Relaxed structures from a DFT study of interstitial Si in Te (P3121)

They can include metastable forms and reference structures, such as a clean host or a free molecule. Learned potentials proposed many of the starting structures, and made any amorphous part.

A periodic cell (SiTe117, charge -2), relaxed in r2SCAN+rVV10:
118
Lattice="11.1806 11.6192 5.9455 -11.1806 11.6192 -5.9455 -6.7084 11.6192 11.8911" pbc="T T T"
Te -10.036 11.494 -3.96
Te -7.302 12.766 -2.292
Te -5.189 8.829 -1.896
Te -4.776 16.558 -1.766
Te -9.95 16.704 -1.699
Te -5.079 6.674 0.032
Te -0.619 6.717 0.039
Te -2.846 10.531 0.013
Te -0.593 14.401 0.013
Te -9.564 14.459 0.02
Te -7.227 18.384 0.004
Te -0.705 22.133 0.011
Te -7.301 10.485 0.062
Te -5.002 14.411 0.104
Te -2.742 18.239 0.068
Te -12.002 18.454 0.094
Te 3.451 11.597 1.946
Te -1.037 3.956 1.994
Te -3.332 7.759 2.006
Te 1.044 7.879 2.036
Te -5.535 11.554 1.986
Te -1.077 11.619 1.992
Te 1.204 15.448 1.966
Te -12.226 15.522 1.985
Te -7.768 15.498 2.001
Te -5.462 19.336 2.008
Te 3.398 19.327 2.035
Te -14.541 19.382 2.033
Te -10.057 19.359 1.993
Te -0.986 19.412 2.042
Te -3.273 23.252 2.014
Te -3.232 15.458 2.084
Te 3.372 5.083 2.456
Te 3.971 8.836 3.933
Te 1.674 12.635 3.947
Te -0.551 16.535 3.943
Te -0.543 24.307 3.932
Te -2.866 4.973 3.951
Te -5.113 8.796 3.98
Te -0.735 8.931 3.992
Te -7.304 12.618 3.972
Te 6.122 12.642 3.959
Te -2.862 12.671 3.993
Te -9.533 16.537 3.989
Te 3.896 16.484 3.966
Te -11.799 20.41 3.992
Te -7.293 20.365 3.976
Te 1.681 20.399 4.049
Te -2.82 20.453 3.963
Te -5.083 24.289 3.984
Te -5.025 16.511 4.06
Te 1.671 10.566 5.944
Te -0.568 14.406 5.909
Te 3.938 14.376 5.937
Te -14.007 22.069 5.931
Te -9.531 22.16 5.943
Te -2.8 26.103 5.921
Te -2.883 10.598 5.987
Te 6.111 10.587 5.98
Te -5.002 14.434 6.037
Te -9.494 14.457 5.973
Te 8.385 14.489 5.96
Te 1.684 18.23 6.001
Te -11.781 18.313 5.997
Te -7.273 18.29 6.004
Te -2.742 18.407 5.956
Te -5.059 22.21 5.966
Te -0.578 22.183 5.998
Te -7.313 26.042 5.954
Si -14.171 26.003 7.58
Te 1.253 15.41 7.845
Te -0.948 19.625 7.824
Te -1.027 11.577 7.929
Te 3.404 11.601 7.95
Te 5.686 15.425 7.926
Te -12.183 23.007 7.894
Te -7.763 23.209 7.921
Te 1.336 23.189 7.892
Te -3.263 23.347 7.887
Te -5.496 27.088 7.907
Te -5.589 11.59 7.966
Te -7.709 15.491 7.957
Te -3.131 15.483 8.026
Te 3.462 19.192 7.982
Te -5.487 19.322 7.969
Te -10.054 19.361 7.985
Te -9.906 27.064 8.111
Te -0.491 16.697 9.576
Te -2.765 20.612 9.786
Te -7.442 12.616 9.895
Te -2.822 12.574 9.91
Te 1.593 12.688 9.899
Te 3.875 16.513 9.892
Te -9.536 16.558 9.905
Te 1.69 20.344 9.903
Te -7.292 20.385 9.909
Te -9.544 24.232 9.915
Te -5.06 24.314 9.88
Te -0.488 24.308 9.86
Te -7.25 28.119 9.893
Te -2.836 28.155 9.912
Te -5.163 32.015 9.957
Te -4.901 16.316 10.068
Te -2.73 18.57 11.745
Te -4.989 14.048 11.935
Te 1.6 18.23 11.855
Te 6.075 18.309 11.91
Te 3.852 22.148 11.898
Te -5.081 22.217 11.87
Te -0.55 22.243 11.85
Te -2.808 26.05 11.879
Te -5.097 29.915 11.929
Te -0.86 14.774 12.172
Te -0.936 19.503 13.796
Te 3.395 19.296 13.863
Te 1.223 23.211 13.881
Te -1.029 27.067 13.87
Te 1.649 20.319 15.877

A periodic cell (SiTe117, charge -1, atomic moments summing to 0.6 μB), relaxed in r2SCAN+rVV10:
118
Lattice="11.1806 11.6192 5.9455 -11.1806 11.6192 -5.9455 -6.7084 11.6192 11.8911" pbc="T T T"
Te -10.035 11.533 -3.95
Te -7.27 12.817 -2.315
Te -5.191 8.831 -1.883
Te -4.707 16.557 -1.746
Te -9.956 16.713 -1.716
Te -5.109 6.683 0.05
Te -0.642 6.731 0.045
Te -2.862 10.54 0.03
Te -7.309 10.583 0.039
Te -0.609 14.434 0.032
Te -9.566 14.512 0.036
Te -7.231 18.407 0.008
Te -0.698 22.144 0.036
Te -4.993 14.414 0.121
Te -2.724 18.262 0.091
Te -12.005 18.428 0.09
Te -1.075 3.902 2
Te -3.342 7.76 2.019
Te 1.041 7.873 2.039
Te -5.552 11.605 1.999
Te -1.082 11.628 2.006
Te 3.415 11.624 1.958
Te -12.261 15.535 1.997
Te -7.782 15.529 2.018
Te 1.176 15.475 1.998
Te -14.552 19.375 2.035
Te -10.065 19.351 1.989
Te -5.47 19.352 2.016
Te -3.305 23.25 2.02
Te -3.241 15.473 2.11
Te 3.4 19.342 2.05
Te -0.988 19.432 2.078
Te 3.467 5.094 2.539
Te -2.887 4.952 3.954
Te -5.125 8.815 3.983
Te -0.743 8.906 3.997
Te 3.93 8.864 3.954
Te -7.33 12.665 3.989
Te -2.86 12.67 4.005
Te 1.636 12.657 3.958
Te 6.078 12.653 3.981
Te 3.852 16.515 3.987
Te -9.568 16.556 4
Te -0.594 16.563 3.973
Te -11.812 20.394 3.985
Te -7.298 20.364 3.99
Te -2.833 20.449 3.996
Te 1.685 20.438 4.048
Te -5.112 24.299 3.984
Te -0.579 24.293 3.958
Te -5.058 16.52 4.064
Te 1.642 10.576 5.946
Te -0.624 14.44 5.941
Te -14.019 22.07 5.938
Te -2.836 26.107 5.932
Te -2.887 10.6 5.997
Te 6.085 10.591 5.988
Te -5.061 14.437 6.037
Te 3.857 14.418 5.964
Te -9.545 14.473 5.984
Te 8.322 14.475 5.974
Te -11.808 18.316 5.998
Te -7.294 18.304 6.011
Te 1.664 18.289 6.006
Te -2.785 18.385 5.978
Te -9.534 22.136 5.966
Te -5.078 22.232 5.977
Te -0.571 22.213 5.99
Te -7.32 26.065 5.956
Si -14.14 26.055 7.528
Te -1.027 11.574 7.938
Te 3.404 11.596 7.946
Te 5.628 15.443 7.939
Te 1.138 15.488 7.916
Te -0.965 19.524 7.876
Te -12.178 23.01 7.896
Te -7.758 23.204 7.939
Te 1.298 23.232 7.911
Te -3.289 23.354 7.909
Te -5.502 27.11 7.91
Te -5.609 11.597 7.984
Te -7.768 15.497 7.975
Te -3.224 15.478 7.997
Te -5.504 19.346 7.981
Te 3.443 19.261 7.985
Te -10.068 19.363 7.992
Te -9.873 27.084 8.107
Te -0.615 16.724 9.729
Te -2.777 20.574 9.808
Te -7.45 12.615 9.922
Te -2.826 12.573 9.918
Te 1.599 12.623 9.929
Te 3.833 16.542 9.904
Te -9.579 16.559 9.931
Te -7.324 20.401 9.923
Te 1.647 20.387 9.92
Te -9.55 24.229 9.931
Te -5.084 24.329 9.892
Te -0.536 24.323 9.875
Te -7.26 28.139 9.898
Te -2.87 28.168 9.924
Te -4.964 16.392 10.039
Te -5.165 32.018 9.96
Te -2.792 18.564 11.822
Te -4.981 14.149 11.911
Te 1.596 18.29 11.89
Te 6.063 18.331 11.904
Te -5.105 22.234 11.88
Te 3.826 22.194 11.913
Te -0.584 22.261 11.871
Te -2.843 26.07 11.899
Te -5.1 29.938 11.945
Te -0.766 14.609 12.119
Te -0.96 19.54 13.83
Te 3.402 19.328 13.878
Te 1.184 23.229 13.909
Te -1.069 27.09 13.893
Te 1.644 20.336 15.898

A periodic cell (SiTe117, charge +3, atomic moments summing to 0.6 μB), relaxed in r2SCAN+rVV10:
118
Lattice="11.1806 11.6192 5.9455 -11.1806 11.6192 -5.9455 -6.7084 11.6192 11.8911" pbc="T T T"
Te -9.741 11.353 -4.111
Te -5.095 8.749 -1.994
Te -7.244 12.549 -1.99
Te -9.417 16.304 -1.992
Te -5.057 16.511 -1.979
Te -0.603 6.876 -0.08
Te -5.138 6.685 -0.001
Te -7.314 10.498 0.008
Te -2.859 10.567 -0.032
Te -5.08 14.392 0.019
Te -0.631 14.42 -0.002
Te -11.767 18.35 0.005
Te -7.253 18.416 0.017
Te -2.825 18.353 0.029
Te -0.533 22.146 -0.038
Te -9.509 14.239 0.123
Te -1.703 4.398 1.804
Te -3.396 7.792 1.982
Te 1.165 7.767 1.963
Te -5.537 11.595 1.985
Te -1.077 11.603 1.952
Te 3.353 11.62 1.984
Te -12.249 15.494 2.013
Te -7.777 15.456 2.018
Te -3.296 15.46 1.977
Te 1.152 15.454 1.975
Te -9.955 19.333 1.962
Te -1.011 19.333 1.998
Te 3.425 19.3 1.998
Te -14.416 19.36 2.008
Te -5.476 19.386 2.028
Te -3.298 23.271 2
Si 0.368 3.143 2.393
Te -0.303 24.265 3.743
Te -5.149 8.864 3.943
Te -2.852 12.649 3.938
Te -11.767 20.337 3.948
Te -0.62 8.794 3.95
Te 3.886 8.839 3.961
Te -7.32 12.675 3.969
Te 1.566 12.665 3.96
Te 6.134 12.668 3.961
Te -9.56 16.533 3.972
Te -5.081 16.521 3.963
Te -0.637 16.496 3.959
Te 3.824 16.502 3.96
Te 1.608 20.337 3.985
Te -7.296 20.406 3.986
Te -2.813 20.375 3.973
Te -5.099 24.28 3.964
Te 8.08 14.307 5.716
Te -2.837 10.573 5.923
Te 1.597 10.569 5.942
Te -9.55 14.435 5.942
Te -7.307 18.308 5.948
Te -2.856 18.267 5.946
Te -13.943 22.083 5.932
Te -9.534 22.181 5.931
Te -7.353 26.094 5.944
Te -7.318 10.6 5.962
Te 6.125 10.562 6
Te -5.099 14.449 5.962
Te -0.658 14.423 5.955
Te 3.791 14.427 5.961
Te 1.605 18.244 5.958
Te -11.782 18.27 5.96
Te -5.032 22.203 5.952
Te -2.886 26.133 6.01
Te -0.61 22.056 6.069
Te -5.478 11.604 7.925
Te -1.027 11.571 7.898
Te 3.406 11.585 7.916
Te -7.766 15.478 7.9
Te 1.12 15.458 7.93
Te 5.532 15.477 7.949
Te -9.999 19.334 7.928
Te -5.485 19.34 7.92
Te -1.049 19.329 7.926
Te 3.383 19.34 7.921
Te -12.158 23.172 7.925
Te -3.223 23.228 7.916
Te -7.756 23.283 7.889
Te -14.027 27.082 7.933
Te -9.927 27.129 7.933
Te -5.563 27.115 7.942
Te -3.372 15.535 7.959
Te 1.166 23.19 7.958
Te -9.625 16.486 9.817
Te -5.139 16.757 9.836
Te -7.288 20.533 9.835
Te -7.249 12.634 9.905
Te -2.803 12.556 9.903
Te 1.626 12.617 9.89
Te -0.642 16.623 9.873
Te 3.766 16.565 9.911
Te 1.609 20.42 9.896
Te -2.827 20.465 9.914
Te -9.552 24.28 9.876
Te -5.068 24.295 9.872
Te -0.625 24.302 9.942
Te -7.36 28.147 9.916
Te -2.869 28.141 9.925
Te -5.063 31.991 9.902
Te 7.961 16.753 10.254
Te -5.086 22.211 11.846
Te -0.609 14.511 11.905
Te 1.597 18.343 11.911
Te -2.795 18.394 11.902
Te -0.581 22.233 11.931
Te -2.882 26.035 11.887
Te -5.073 29.913 11.901
Te 6.048 18.377 11.95
Te -4.951 14.546 12.052
Te -1.013 19.407 13.877
Te 3.369 19.373 13.895
Te 1.262 23.235 13.873
Te -1.088 27.077 13.863
Te 1.619 20.434 15.892

A periodic cell (SiTe117, charge +2), relaxed in r2SCAN+rVV10:
118
Lattice="11.1806 11.6192 5.9455 -11.1806 11.6192 -5.9455 -6.7084 11.6192 11.8911" pbc="T T T"
Te -10.017 11.637 -3.942
Te -5.019 8.748 -2.007
Te -7.272 12.621 -2.01
Te -9.516 16.526 -2.021
Te -5.054 16.552 -2.027
Te -9.468 14.448 -0.065
Te -5.008 14.43 -0.069
Te -11.94 18.251 -0.117
Te -5.06 6.687 -0.022
Te -0.59 6.692 -0.007
Te -2.835 10.54 -0.019
Te -7.275 10.552 -0.028
Te -0.602 14.422 -0.027
Te -2.832 18.309 0.008
Te -7.272 18.351 -0.02
Te -0.6 22.192 0.029
Te -7.411 15.293 1.686
Te 3.45 3.876 1.949
Te -1.042 3.857 1.969
Te -3.28 7.726 1.963
Te 1.191 7.74 1.961
Te -5.464 11.551 1.952
Te -1.042 11.583 1.964
Te 3.42 11.613 1.963
Te -3.196 15.468 1.974
Te 1.172 15.462 1.969
Te -12.411 15.629 2.046
Te -14.566 19.347 1.966
Te -10.21 19.346 1.997
Te -1.067 19.348 1.998
Te -5.498 19.374 1.967
Te 3.354 19.36 1.976
Te -3.314 23.233 1.974
Si -10.961 17.341 3.558
Te -5.076 8.745 3.947
Te -0.626 8.751 3.92
Te -2.829 12.596 3.949
Te 1.624 12.673 3.917
Te -4.955 16.495 3.948
Te -0.62 16.529 3.945
Te 3.844 16.535 3.937
Te -5.145 24.25 3.929
Te -2.859 4.856 3.952
Te 3.869 8.799 3.964
Te -7.234 12.548 3.95
Te 6.064 12.71 3.974
Te -7.272 20.382 3.979
Te -2.835 20.407 3.983
Te 1.612 20.412 3.971
Te -11.984 20.712 3.964
Te -0.634 24.31 3.991
Te -8.749 16.266 4.155
Te -11.715 18.501 5.849
Te -2.878 10.526 5.921
Te 1.643 10.622 5.909
Te 6.103 10.608 5.927
Te -5.037 14.433 5.933
Te -0.599 14.465 5.92
Te 3.862 14.458 5.918
Te 1.64 18.331 5.94
Te -14 22.232 5.927
Te -9.523 22.23 5.928
Te -5.079 22.201 5.932
Te -7.361 26.05 5.9
Te -2.915 25.958 5.883
Te 8.338 14.446 5.952
Te -7.115 18.399 6.03
Te -2.792 18.355 5.971
Te -0.574 22.222 5.951
Te -9.515 14.175 6.142
Te -5.523 11.596 7.933
Te -1.084 11.605 7.904
Te 3.415 11.609 7.913
Te -3.27 15.477 7.918
Te 1.181 15.486 7.909
Te 5.638 15.481 7.911
Te -0.983 19.38 7.943
Te 3.443 19.351 7.91
Te -12.163 23.232 7.914
Te -7.703 23.224 7.883
Te 1.24 23.236 7.914
Te -3.277 23.256 7.901
Te -9.979 27.094 7.891
Te -5.55 27.051 7.88
Te -7.736 15.402 8.009
Te -9.84 19.422 7.981
Te -5.396 19.466 8.005
Te -7.303 12.633 9.93
Te -2.863 12.699 9.886
Te 1.607 12.654 9.878
Te -9.539 16.506 9.921
Te -5.051 16.533 9.898
Te -0.597 16.527 9.896
Te 3.838 16.516 9.882
Te -7.296 20.413 9.924
Te -2.74 20.427 9.941
Te 1.672 20.381 9.901
Te -9.513 24.22 9.876
Te -5.078 24.256 9.888
Te -0.553 24.264 9.887
Te -7.322 28.105 9.881
Te -5.135 32.032 9.897
Te -3.147 28.138 9.959
Te -5.06 14.452 11.872
Te -0.598 14.453 11.864
Te -2.798 18.34 11.9
Te 1.637 18.311 11.877
Te 6.054 18.276 11.867
Te 3.891 22.139 11.895
Te -5.066 22.191 11.871
Te -0.6 22.204 11.855
Te -2.899 26.061 11.892
Te -5.146 29.944 11.884
Te -1.097 27.119 13.847
Te 3.424 19.325 13.868
Te -1.023 19.371 13.885
Te 1.179 23.275 13.879
Te 1.663 20.369 15.866

A periodic cell (SiTe117, charge +4), relaxed in r2SCAN+rVV10:
118
Lattice="11.1806 11.6192 5.9455 -11.1806 11.6192 -5.9455 -6.7084 11.6192 11.8911" pbc="T T T"
Te -10.133 11.608 -3.973
Te -5.075 8.728 -2.031
Te -9.565 16.646 -1.896
Te -7.594 12.867 -1.834
Te -4.976 16.608 -1.819
Te -5.101 6.7 -0.007
Te -0.595 6.683 0.002
Te -2.847 10.53 -0.041
Te -7.38 10.678 -0.029
Te -0.662 14.346 0.007
Te -11.768 18.315 -0.004
Te -7.277 18.344 0.021
Te -2.823 18.371 0.03
Te -0.685 22.182 -0.017
Te -5.08 14.45 0.072
Te -9.543 14.503 0.053
Te -1.043 11.59 1.933
Te -14.397 19.304 1.939
Te -1.123 3.867 1.983
Te -3.312 7.745 1.968
Te 1.208 7.721 1.964
Te -5.554 11.641 1.955
Te 3.433 11.599 1.972
Te -12.262 15.499 2.002
Te -7.723 15.522 2.032
Te -3.274 15.48 2.013
Te 1.137 15.463 1.956
Te -9.927 19.309 1.989
Te -5.49 19.359 2.018
Te -1.034 19.388 2.01
Te 3.386 19.351 2.015
Te -3.298 23.217 1.976
Te 3.639 4.19 2.266
Te -5.073 8.804 3.945
Te -0.589 8.754 3.935
Te -2.814 12.63 3.931
Te -7.342 12.662 3.942
Te 1.636 12.664 3.931
Te -0.639 16.572 3.933
Te -11.742 20.273 3.949
Te -0.67 24.324 3.939
Te -2.888 4.948 3.969
Te 3.909 8.757 3.951
Te 6.106 12.633 3.974
Te -9.563 16.491 3.995
Te -5.078 16.497 3.984
Te 3.848 16.458 3.974
Te -7.303 20.335 4.001
Te -2.846 20.415 3.962
Te 1.579 20.494 3.963
Te -9.492 24.201 3.958
Te -5.093 24.236 3.955
Te -2.71 10.562 5.884
Te 1.659 10.578 5.939
Te 6.106 10.554 5.944
Te -5.092 14.397 5.938
Te 8.315 14.443 5.937
Te -0.593 14.502 5.887
Te -2.869 18.309 5.898
Te 1.633 18.392 5.91
Te -14.345 21.697 5.856
Te -9.539 22.179 5.949
Te -5.069 22.191 5.95
Te -0.606 22.259 5.925
Te -7.316 26.121 5.924
Te -9.566 14.409 5.962
Te 3.842 14.424 5.965
Te -7.356 18.238 5.956
Te -11.777 18.252 5.951
Te -2.88 26.115 5.95
Te -0.691 11.444 7.69
Te -12.736 23.46 7.711
Te 1.161 15.603 7.834
Te -5.677 11.577 7.876
Te -7.773 15.463 7.925
Te -3.275 15.473 7.86
Te 5.634 15.51 7.917
Te -9.978 19.316 7.908
Te -1.071 19.425 7.864
Te 3.422 19.433 7.884
Te -7.766 23.218 7.918
Te -3.287 23.255 7.915
Te 1.18 23.278 7.929
Te -5.501 27.089 7.871
Te 3.507 11.595 7.961
Te -5.542 19.252 7.968
Te -9.7 27.295 8.266
Te -0.643 16.914 9.621
Te -2.882 12.145 9.729
Te -4.972 16.677 9.772
Te 1.609 20.47 9.848
Te -7.329 12.653 9.922
Te -9.549 16.502 9.896
Te 3.855 16.568 9.895
Te -7.332 20.358 9.935
Te -2.863 20.483 9.898
Te -9.561 24.207 9.896
Te -5.078 24.249 9.903
Te -0.621 24.294 9.923
Te -7.337 28.109 9.915
Te -2.859 28.106 9.94
Te -5.062 31.892 9.89
Te -0.3 14.896 11.736
Si -2.358 13.477 11.836
Te 1.621 18.412 11.836
Te 3.773 22.177 11.829
Te 6.127 18.34 11.852
Te -2.777 18.436 11.856
Te -5.054 22.181 11.87
Te -0.615 22.225 11.9
Te -2.855 26.033 11.899
Te -5.116 29.836 11.925
Te -4.67 14.623 12.038
Te 3.38 19.404 13.836
Te -0.986 19.418 13.853
Te 1.181 23.234 13.885
Te -1.066 27.071 13.885
Te 1.624 20.414 15.85

A periodic cell (SiTe117), relaxed in r2SCAN+rVV10:
118
Lattice="11.1806 11.6192 5.9455 -11.1806 11.6192 -5.9455 -6.7084 11.6192 11.8911" pbc="T T T"
Te -10.028 11.567 -3.973
Te -7.221 12.904 -2.414
Te -5.176 8.848 -1.905
Te -4.69 16.569 -1.786
Te -9.99 16.683 -1.727
Te -5.129 6.724 0.017
Te -0.649 6.739 0.033
Te -2.864 10.566 0.013
Te -7.3 10.698 -0.042
Te -0.594 14.437 0.015
Te -9.57 14.518 0.017
Te -7.237 18.423 -0.006
Te -0.697 22.167 0.03
Te -4.994 14.438 0.077
Te -2.723 18.301 0.081
Te -11.998 18.451 0.08
Te -1.118 3.876 1.995
Te -3.355 7.776 1.993
Te 1.021 7.879 2.035
Te -5.559 11.648 1.961
Te -1.081 11.643 1.995
Te 3.403 11.641 1.952
Te -7.794 15.543 1.996
Te 1.179 15.494 1.997
Te -12.266 15.551 1.992
Te -14.541 19.416 2.031
Te -10.054 19.37 1.989
Te -5.472 19.358 1.998
Te 3.423 19.372 2.034
Te -3.312 23.236 2.004
Te -3.249 15.486 2.07
Te -0.984 19.43 2.09
Te 3.482 5.132 2.579
Te -2.92 4.938 3.958
Te -5.131 8.831 3.966
Te -0.757 8.902 4.005
Te 3.921 8.868 3.96
Te 1.625 12.648 3.96
Te -7.335 12.675 3.975
Te -2.861 12.681 3.99
Te 6.054 12.66 3.969
Te -9.572 16.542 3.989
Te -5.072 16.52 4.019
Te -0.599 16.534 3.987
Te 3.837 16.52 3.982
Te -7.296 20.34 3.98
Te -11.803 20.39 3.988
Te -2.835 20.403 4.017
Te 1.692 20.432 4.026
Te -9.553 24.184 3.986
Te -5.102 24.275 3.977
Te -0.588 24.265 3.966
Te 1.635 10.586 5.938
Te -14.011 22.126 5.91
Te -7.304 26.089 5.933
Te -2.848 26.113 5.935
Te -2.903 10.63 5.974
Te 6.075 10.606 5.96
Te -5.107 14.45 5.991
Te -9.575 14.475 5.968
Te -0.637 14.458 5.968
Te 3.812 14.452 5.962
Te 8.292 14.463 5.96
Te -11.802 18.34 5.988
Te -7.307 18.301 5.987
Te -2.83 18.324 5.973
Te 1.665 18.318 5.982
Te -9.505 22.116 5.966
Te -5.071 22.232 5.965
Te -0.546 22.231 5.958
Si -14.105 26.161 7.424
Te -12.122 23.091 7.816
Te -1.044 11.594 7.913
Te 3.418 11.595 7.925
Te 5.609 15.467 7.928
Te -1 19.37 7.926
Te -7.73 23.207 7.94
Te 1.303 23.232 7.891
Te -3.276 23.329 7.897
Te -5.477 27.112 7.884
Te -5.629 11.635 7.972
Te -7.801 15.494 7.969
Te -3.31 15.474 7.965
Te 1.076 15.517 7.98
Te -5.523 19.333 7.97
Te 3.442 19.307 7.961
Te -10.057 19.378 7.986
Te -9.784 27.175 8.103
Te -2.795 20.517 9.819
Te -7.468 12.616 9.928
Te -2.842 12.585 9.883
Te -9.589 16.542 9.936
Te 3.839 16.55 9.907
Te -0.698 16.708 9.884
Te -7.327 20.384 9.922
Te 1.65 20.384 9.911
Te -9.525 24.224 9.917
Te -5.071 24.304 9.882
Te -0.536 24.302 9.867
Te -7.243 28.12 9.895
Te -2.866 28.168 9.923
Te -5.018 16.436 10.011
Te -5.153 32.039 9.97
Te -4.977 14.222 11.871
Te 1.633 18.359 11.909
Te 6.071 18.374 11.894
Te -2.84 18.566 11.874
Te -5.099 22.234 11.863
Te 3.815 22.227 11.892
Te -0.616 22.258 11.854
Te -2.846 26.09 11.889
Te -5.09 29.966 11.94
Te -0.662 14.616 12.005
Te 3.429 19.388 13.889
Te -0.964 19.555 13.85
Te 1.15 23.248 13.89
Te -1.082 27.113 13.885
Te 1.645 20.358 15.898

A periodic cell (SiTe117, charge -2), relaxed in r2SCAN+rVV10:
118
Lattice="11.1806 11.6192 5.9455 -11.1806 11.6192 -5.9455 -6.7084 11.6192 11.8911" pbc="T T T"
Te -10.042 11.503 -3.972
Te -7.302 12.758 -2.306
Te -5.18 8.829 -1.889
Te -4.743 16.532 -1.751
Te -9.938 16.671 -1.707
Te -5.081 6.682 0.023
Te -0.616 6.728 0.035
Te -7.289 10.515 0.045
Te -2.85 10.535 0.02
Te -0.586 14.422 0.003
Te -9.553 14.463 0.017
Te -7.237 18.406 -0.007
Te -0.71 22.136 0.002
Te -4.999 14.401 0.103
Te -2.732 18.243 0.071
Te -11.993 18.474 0.084
Te 3.44 11.601 1.942
Te -1.057 3.932 1.997
Te -3.327 7.745 2.007
Te 1.06 7.877 2.026
Te -5.531 11.57 1.989
Te -1.085 11.627 1.997
Te -12.243 15.539 1.986
Te -7.773 15.512 2.005
Te 1.21 15.457 1.969
Te 3.415 19.331 2.049
Te -14.544 19.39 2.041
Te -10.055 19.368 1.996
Te -5.472 19.352 1.997
Te -3.278 23.261 2.007
Te -3.229 15.449 2.083
Te -0.978 19.417 2.052
Te 3.398 5.067 2.463
Te -2.885 4.962 3.949
Te 3.96 8.83 3.937
Te 1.669 12.618 3.945
Te -0.556 16.522 3.945
Te -0.549 24.288 3.944
Te -5.109 8.789 3.977
Te -0.724 8.904 3.999
Te -7.297 12.618 3.972
Te 6.123 12.621 3.965
Te -2.863 12.653 4.002
Te -9.536 16.529 3.995
Te 3.898 16.475 3.967
Te -7.288 20.346 3.988
Te -11.798 20.393 3.995
Te -2.816 20.447 3.968
Te -5.083 24.284 3.983
Te -5.01 16.499 4.064
Te 1.701 20.39 4.053
Te 1.662 10.576 5.944
Te -0.587 14.417 5.884
Te 3.932 14.386 5.928
Te 8.37 14.5 5.949
Te -14.013 22.063 5.928
Te -9.526 22.176 5.947
Te -7.314 26.057 5.944
Te -2.815 26.115 5.92
Te -2.88 10.604 5.989
Te 6.107 10.596 5.975
Te -5.007 14.446 6.035
Te -9.495 14.465 5.974
Te 1.696 18.235 5.986
Te -11.78 18.326 5.989
Te -7.263 18.309 5.996
Te -2.753 18.412 5.956
Te -5.054 22.227 5.962
Te -0.569 22.178 5.994
Si -14.168 25.996 7.561
Te 1.237 15.426 7.827
Te -0.95 19.607 7.827
Te -1.03 11.588 7.934
Te 3.41 11.6 7.944
Te 5.677 15.435 7.922
Te -12.18 23.023 7.882
Te -7.759 23.218 7.93
Te 1.339 23.179 7.895
Te -3.267 23.351 7.893
Te -5.494 27.091 7.902
Te -5.573 11.601 7.971
Te -7.708 15.491 7.954
Te -3.141 15.482 8.019
Te 3.468 19.199 7.971
Te -5.489 19.345 7.975
Te -10.053 19.38 7.982
Te -9.878 27.043 8.133
Te -0.512 16.666 9.584
Te -2.772 20.599 9.787
Te -2.835 12.544 9.92
Te -7.444 12.584 9.902
Te 1.602 12.663 9.907
Te 3.869 16.508 9.887
Te -9.529 16.553 9.901
Te 1.682 20.312 9.914
Te -7.304 20.383 9.916
Te -9.543 24.22 9.926
Te -5.063 24.313 9.885
Te -0.478 24.288 9.866
Te -7.233 28.112 9.905
Te -2.841 28.143 9.922
Te -5.162 31.997 9.967
Te -4.888 16.297 10.078
Te -2.764 18.564 11.755
Te -0.558 22.24 11.844
Te -5.004 14.049 11.934
Te 1.596 18.234 11.852
Te 6.074 18.328 11.906
Te -5.086 22.221 11.861
Te 3.859 22.179 11.899
Te -2.805 26.056 11.88
Te -5.088 29.929 11.937
Te -0.85 14.836 12.171
Te -0.956 19.507 13.794
Te 3.386 19.297 13.868
Te 1.219 23.206 13.881
Te -1.023 27.084 13.866
Te 1.639 20.291 15.88
